Relaxed structures: CdTe

Biaxial strain was applied to CdTe in the (001) plane. Positive strain is tensile. The atoms and the rest of the lattice relaxed, so that the only stress is the imposed one.

CdTe (F-43m), +2% biaxial strain in the (001) plane, relaxed in PBEsol (VASP):
{"group": "I-4m2", "cell": {"a": 4.683, "c": 6.315}, "sites": [["Cd", "2a", 0, 0, 0], ["Te", "2d", 0, 0.5, 0.75]]}

CdTe (F-43m), +2% biaxial strain in the (001) plane, relaxed in LDA (GPAW):
{"group": "I-4m2", "cell": {"a": 4.606, "c": 6.209}, "sites": [["Cd", "2a", 0, 0, 0], ["Te", "2d", 0, 0.5, 0.75]]}

CdTe (F-43m), +2% biaxial strain in the (001) plane, relaxed in SCAN (GPAW):
{"group": "I-4m2", "cell": {"a": 4.694, "c": 6.328}, "sites": [["Cd", "2a", 0, 0, 0], ["Te", "2d", 0, 0.5, 0.75]]}

CdTe (F-43m), +3% biaxial strain in the (001) plane, relaxed in PBEsol (VASP):
{"group": "I-4m2", "cell": {"a": 4.729, "c": 6.222}, "sites": [["Cd", "2a", 0, 0, 0], ["Te", "2c", 0, 0.5, 0.25]]}

CdTe (F-43m), +3% biaxial strain in the (001) plane, relaxed in LDA (GPAW):
{"group": "I-4m2", "cell": {"a": 4.651, "c": 6.117}, "sites": [["Cd", "2a", 0, 0, 0], ["Te", "2d", 0, 0.5, 0.75]]}

CdTe (F-43m), +3% biaxial strain in the (001) plane, relaxed in SCAN (GPAW):
{"group": "I-4m2", "cell": {"a": 4.74, "c": 6.237}, "sites": [["Cd", "2a", 0, 0, 0], ["Te", "2d", 0, 0.5, 0.75]]}

CdTe (F-43m), +3% biaxial strain in the (001) plane, other dimensions held, relaxed in PBEsol (VASP):
{"group": "I-4m2", "cell": {"a": 4.729, "c": 6.493}, "sites": [["Cd", "2a", 0, 0, 0], ["Te", "2c", 0, 0.5, 0.25]]}

CdTe (F-43m), +3% biaxial strain in the (001) plane, other dimensions held, relaxed in LDA (GPAW):
{"group": "I-4m2", "cell": {"a": 4.651, "c": 6.386}, "sites": [["Cd", "2a", 0, 0, 0], ["Te", "2d", 0, 0.5, 0.75]]}

CdTe (F-43m), +3% biaxial strain in the (001) plane, other dimensions held, relaxed in SCAN (GPAW):
{"group": "I-4m2", "cell": {"a": 4.74, "c": 6.508}, "sites": [["Cd", "2a", 0, 0, 0], ["Te", "2d", 0, 0.5, 0.75]]}
